TaNbN2Br2 (P3m1)

This crystal was built from NbNBr (P3m1; itself made from NbSe2 by substitution) by replacing 50% of the Nb by Ta in an ordered pattern.

VASP relaxed the cell in PBE+D3(BJ), with PBE PAW potentials (N, Br, Nb_sv, Ta_pv), a 520 eV cutoff, Gaussian smearing of 0.1 eV.

Computing times, on virtual CPUs of a shared server
Method | k-points | One run
PBE+D3(BJ) (VASP) | 12×12×2 | 3.3 min on 4 CPUs
SCAN (VASP) | 12×12×2 | 39 min on 4 CPUs
One run is the wall time to compute the 12-atom cell from scratch, at fixed geometry with those k-points, plus any analysis of its bands, orbitals and charges, which differs between methods.

The density of states is a broadened average over interpolated bands, and can be 20% or more from the value at the Fermi level itself. The formation energy's elemental references include the Br2 molecule.

data_TaNbN2Br2
_symmetry_space_group_name_H-M 'P3m1'
_symmetry_Int_Tables_number 156
_cell_length_a 3.27
_cell_length_b 3.27
_cell_length_c 22.256
_cell_angle_alpha 90
_cell_angle_beta 90
_cell_angle_gamma 120
loop_
_atom_site_label
_atom_site_fract_x
_atom_site_fract_y
_atom_site_fract_z
N1 0 0 0.2744
N2 0.6667 0.3333 0.1011
N3 0 0 0.2017
N4 0.3333 0.6667 0.5317
Br1 0.6667 0.3333 0.9722
Br2 0 0 0.657
Br3 0 0 0.8263
Br4 0.3333 0.6667 0.4023
Ta1 0.3333 0.6667 0.0654
Nb1 0.3333 0.6667 0.2339
Ta2 0.6667 0.3333 0.4936
Nb2 0.3333 0.6667 0.7405

Method | Formation energy (eV/atom) | Volume per atom (Å³) | Density of states within 0.4 eV of E_F (states/eV per atom)
PBE+D3(BJ) | −0.559 | 17.18 | 0.45

It has no band gap in PBE+D3(BJ), and the states at the Fermi level are mainly Nb d and Ta d. Local-orbital LDA in the program SIESTA disagrees on the formation energy, giving −0.982 eV/atom.

Its PBE+D3(BJ) energy of mixing from NbNBr and TaNBr in the P3m1 structure is −20 meV/atom.